Relaxed structures: TaNb3C4

Biaxial strain was applied to TaNb3C4 in the (001) plane. Positive strain is tensile. Indices refer to the conventional cell of the ordered crystal (Cmmm). On the cubic axes of the simpler crystal in which Nb and Ta aren't told apart, (001) is of the type {110}. The atoms and the rest of the lattice relaxed, so that the only stress is the imposed one.

TaNb3C4 (Cmmm), -2% biaxial strain in the (001) plane, relaxed in PBE (VASP):
{"group": "Cmmm", "cell": {"a": 6.209, "b": 8.787, "c": 3.208}, "sites": [["C", "4g", 0.248, 0, 0], ["C", "4j", 0, 0.2492, 0.5], ["Nb", "2c", 0, 0.5, 0.5], ["Nb", "4e", 0.25, 0.25, 0], ["Ta", "2d", 0, 0, 0.5]]}

TaNb3C4 (Cmmm), -1% biaxial strain in the (001) plane, relaxed in PBE (VASP):
{"group": "Cmmm", "cell": {"a": 6.273, "b": 8.877, "c": 3.188}, "sites": [["C", "4g", 0.2479, 0, 0], ["C", "4j", 0, 0.249, 0.5], ["Nb", "2c", 0, 0.5, 0.5], ["Nb", "4e", 0.25, 0.25, 0], ["Ta", "2d", 0, 0, 0.5]]}

TaNb3C4 (Cmmm), +1% biaxial strain in the (001) plane, relaxed in PBE (VASP):
{"group": "Cmmm", "cell": {"a": 6.4, "b": 9.056, "c": 3.151}, "sites": [["C", "4g", 0.2476, 0, 0], ["C", "4j", 0, 0.2488, 0.5], ["Nb", "2c", 0, 0.5, 0.5], ["Nb", "4e", 0.25, 0.25, 0], ["Ta", "2d", 0, 0, 0.5]]}

TaNb3C4 (Cmmm), +2% biaxial strain in the (001) plane, relaxed in PBE (VASP):
{"group": "Cmmm", "cell": {"a": 6.463, "b": 9.146, "c": 3.133}, "sites": [["C", "4g", 0.2475, 0, 0], ["C", "4j", 0, 0.2486, 0.5], ["Nb", "2c", 0, 0.5, 0.5], ["Nb", "4e", 0.25, 0.25, 0], ["Ta", "2d", 0, 0, 0.5]]}

TaNb3C4 (Cmmm), +2% biaxial strain in the (001) plane, other dimensions held, relaxed in PBE (VASP):
{"group": "Cmmm", "cell": {"a": 6.463, "b": 9.146, "c": 3.17}, "sites": [["C", "4g", 0.2474, 0, 0], ["C", "4j", 0, 0.2486, 0.5], ["Nb", "2c", 0, 0.5, 0.5], ["Nb", "4e", 0.25, 0.25, 0], ["Ta", "2d", 0, 0, 0.5]]}
